Orthorhombic FeMnPtAu5 from first principles

This crystal was built from FeCoPtNi5 (Pmm2; itself made from Ni3Fe by substitution) by replacing Ni by Au, then replacing Co by Mn.

Method
Our DFT code relaxed the cell in PBEsol, with our DFT code's soft PAW datasets, plane waves to 420 eV, Gaussian smearing of 0.1 eV. A copy was also relaxed with the hybrid HISS (our DFT code) and the machine-learned potential PET-OMat-S.

Computing times, on virtual CPUs of a shared AMD EPYC server
Method | k-points | One run
PBEsol (our DFT code) | 9×9×5 | 3.1 min on 1 CPU
MS-PBEl (VASP) | 9×9×5 | not given
r2SCAN (our DFT code) | 9×9×5 | 2.4 min on 2 CPUs
HISS (our DFT code) | 7×7×4 | 2.1 min on 8 CPUs
PET-OMat-S | n/a | under 1 s on 1 CPU
PBEsol+DMFT (w2dynamics) | 10×8×4 | not given
One run is the wall time to compute the 8-atom cell from scratch, at fixed geometry with those k-points, plus any analysis of its bands, orbitals and charges, which differs between methods. DMFT's k-points and times are for primitive cells, which can have fewer atoms, and one run covers its bands and all the iterations of its loop.

The formation energy's elemental references include antiferromagnetic fcc Mn. HISS tends to make a metal's bands too wide and its moments too large, so a GGA is often nearer to measurement. HISS is a doubly range-separated hybrid on PBE, with exact exchange only at middle range. Bulk FeMnPtAu5 was computed with parallel spins. At its relaxed geometry under PBEsol, the lower of two antiparallel starts ends within 15 meV per magnetic atom, so the true order is left open.

Structure
data_FeMnPtAu5
_symmetry_space_group_name_H-M 'Pmm2'
_symmetry_Int_Tables_number 25
_cell_length_a 3.816
_cell_length_b 4.065
_cell_length_c 8.15
_cell_angle_alpha 90
_cell_angle_beta 90
_cell_angle_gamma 90
loop_
_atom_site_label
_atom_site_fract_x
_atom_site_fract_y
_atom_site_fract_z
Fe1 0 0 0.4971
Mn1 0 0.5 0.7586
Au1 0.5 0.5 0.9944
Au2 0.5 0 0.7383
Au3 0.5 0.5 0.5133
Au4 0 0.5 0.2584
Au5 0.5 0 0.2527
Pt1 0 0 0.9872

Properties
Property | PBEsol | HISS | PET-OMat-S
Formation energy (eV/atom) | 0.052 | n/a | 0.004
Spin moment per atom (μB) | 0.90 | 1.05 | n/a
Volume per atom (Å³) | 15.80 | 16.81 | 16.63
Bulk modulus (GPa) | 171 | n/a | 134

It has no band gap in PBEsol. It has none in HISS either. Dynamical mean-field theory (PBEsol+DMFT in w2dynamics; U = 6.6 eV and J = 0.82 eV on Fe d; U = 6 eV and J = 0.76 eV on Mn d) describes the paramagnet at 600 K. Such results depend on U and J. The paramagnet is a bad metal, in which d electrons of Fe and Mn scatter too strongly to form quasiparticles, so it has no mass enhancement. It has unscreened d moments of up to 4.0 μB.

Stability
At 0 K, PBEsol finds no imaginary vibration at the zone centre. In PBEsol it is unstable against its elements.